Relaxed structures: AuCu2

A uniaxial stress strained AuCu2 along [110]. Positive strain is tensile. The atoms and the rest of the lattice relaxed, so that the only stress is the imposed one.

AuCu2 (I4/mmm), -1% uniaxial strain along [110], relaxed in PBEsol (VASP):
{"group": "Fmmm", "cell": {"a": 4.264, "b": 4.29, "c": 8.681}, "sites": [["Au", "4a", 0, 0, 0], ["Cu", "8i", 0, 0, 0.3216]]}

AuCu2 (I4/mmm), -0.5% uniaxial strain along [110], relaxed in PBEsol (VASP):
{"group": "Fmmm", "cell": {"a": 4.285, "b": 4.299, "c": 8.633}, "sites": [["Au", "4a", 0, 0, 0], ["Cu", "8i", 0, 0, 0.3218]]}

AuCu2 (I4/mmm), +0.5% uniaxial strain along [110], relaxed in PBEsol (VASP):
{"group": "Fmmm", "cell": {"a": 4.315, "b": 4.328, "c": 8.542}, "sites": [["Au", "4a", 0, 0, 0], ["Cu", "8i", 0, 0, 0.3222]]}

AuCu2 (I4/mmm), +1% uniaxial strain along [110], relaxed in PBEsol (VASP) (doubtful):
{"group": "Fmmm", "cell": {"a": 4.326, "b": 4.35, "c": 8.492}, "sites": [["Au", "4a", 0, 0, 0], ["Cu", "8i", 0, 0, 0.3224]]}

AuCu2 (I4/mmm), +1% uniaxial strain along [110], other dimensions held, relaxed in PBEsol (VASP):
{"group": "Fmmm", "cell": {"a": 4.307, "b": 4.35, "c": 8.588}, "sites": [["Au", "4a", 0, 0, 0], ["Cu", "8i", 0, 0, 0.3221]]}
